Gd2Ru3Ga9 (Cmcm)

The starting structure is that of Y2Ru3Ga9 (Cmcm), with Y replaced by Gd.

VASP relaxed the atoms and the lattice in PBE+U, with PBE PAW potentials (Ga_d, Ru_pv, Gd), a 520 eV cutoff, Gaussian smearing of 0.1 eV, U = 6 eV on Gd f and 4×4×3 k-points along the computed cell's own vectors. The spins are collinear and spin–orbit coupling is left out, so no moment has an orbital part. An atom's moment is the part within a sphere round it, so the atoms' moments needn't add up to the cell's. In a test, a search of spin orders like the one below ended with antiparallel spins for three in four known antiferromagnets, and with parallel ones for seven in eight ferromagnets.

Computing times, on virtual CPUs of a shared server
Method | k-points | Work | Runs | Total CPU time
PBE+U (VASP) | 4×4×3 | 1 cell of 28 atoms, relaxed | 6 | 37 h
A total includes any relaxation, mostly from another method's geometry, and further runs for band edges, spin states, other properties or references, whose cells and meshes can differ.

The PBE+U formation energy is against the pure elements, each relaxed by the same method, and has no fitted corrections. In a test on known compounds, such values lay typically 0.05 eV per atom from measured enthalpies, and over 0.18 in one case of ten. It doesn't show whether the crystal is stable against other compounds.

Property | Method and value
Net spin moment of the 28-atom cell | PBE+U gives 0.00 μB
Formation energy | PBE+U gives −0.509 eV/atom
Volume | PBE+U gives 17.20 Å³ per atom

In PBE+U the state given has antiparallel spins that cancel, and no gap or one of under 0.1 eV. Its spins started with sizes of 7 μB on Gd. The crystal was first relaxed from a start with parallel spins, and two other patterns of signs were then tried at that geometry. The lower lay 3 meV per atom of Gd below the first state, so it was relaxed in its turn and is the one given. The first had parallel spins, with a net moment of 28.90 μB for this cell. So small a difference leaves the true order open. The relaxation kept the symmetry of the atoms and their starting spins. Any distortions of under 0.02 Å were then averaged out.

The crystal is orthorhombic (Cmcm). Its 28-atom cell in extended XYZ format, in Å:
28
Lattice="6.4802 -3.7991 0 6.4802 3.7991 0 0 0 9.7795" pbc="T T T"
Ga 6.48 -2.797 2.445
Ga 6.48 2.797 7.335
Ga 4.354 -2.486 0.735
Ga 8.606 2.486 9.045
Ga 8.606 2.486 5.624
Ga 8.606 -2.486 4.155
Ga 4.354 -2.486 4.155
Ga 4.354 2.486 5.624
Ga 4.354 2.486 9.045
Ga 8.606 -2.486 0.735
Ga 6.48 -1.228 5.473
Ga 6.48 1.228 4.306
Ga 6.48 1.228 0.583
Ga 6.48 -1.228 9.196
Ga 5.098 -0.415 2.445
Ga 7.863 0.415 7.335
Ga 7.863 -0.415 2.445
Ga 5.098 0.415 7.335
Ru 8.756 0 0
Ru 4.204 0 0
Ru 4.204 0 4.89
Ru 8.756 0 4.89
Ru 0 0 0
Ru 0 0 4.89
Gd 8.582 2.551 2.445
Gd 4.378 -2.551 7.335
Gd 4.378 2.551 2.445
Gd 8.582 -2.551 7.335

Spin moments in μB, in the same order of atoms:
PBE+U: 0.00 0.00 0.00 0.00 0.00 0.00 0.00 0.00 0.00 0.00 0.00 0.00 0.00 0.00 0.00 0.00 0.00 0.00 0.00 0.00 0.00 0.00 0.00 0.00 6.93 6.93 −6.93 −6.93